Computed properties of AuAgCd2 (Pmm2)

The starting structure is that of AuCd (Pmma), with half of the Au replaced by Ag in one ordered arrangement.

How was it computed?
The DFT code relaxed the cell in PBEsol, with the DFT code's soft PAW datasets, plane waves to 420 eV, Gaussian smearing of 0.1 eV. A copy was also relaxed with the machine-learned potential MACE-MPA-0.

Computing times, on virtual CPUs of a shared Intel Xeon (Granite Rapids) server
Method | k-points | One run
PBEsol | 12×8×8 | 2.9 min on 1 CPU
r2SCAN | 12×8×8 | 96 s on 1 CPU
MACE-MPA-0 | n/a | under 1 s on 1 CPU
One run is the wall time to compute the 4-atom cell from scratch, at fixed geometry with those k-points, plus any analysis of its bands, orbitals and charges, which differs between methods.

The density of states is a broadened average over interpolated bands, and can be 20% or more from the value at the Fermi level itself. The Fermi velocity is from interpolated bands, which at times puts it 10 to 20% too low.

What does the calculation predict?
Property | PBEsol | MACE-MPA-0
Formation energy (eV/atom) | −0.139 | −0.128
Volume per atom (Å³) | 18.15 | 19.47
Bulk modulus (GPa) | n/a | 72
Density of states at E_F (states/eV per atom) | 0.25 | n/a
Mean Fermi velocity (10⁵ m/s) | 13.3 | n/a

It has no band gap in PBEsol.

What is known of its stability?
At 0 K, MACE-MPA-0 finds no imaginary vibration in a supercell of 64 atoms.

Where are the atoms?
The crystal is orthorhombic (Pmm2). Its primitive cell in POSCAR format:
AuAgCd2
1.0
3.1349 0 0
0 4.7511 0
0 0 4.8754
Ag Cd Au
1 2 1
Direct
0.5 0.5 0.1926
0 0.5 0.697
0 0 0.3015
0.5 0 0.8089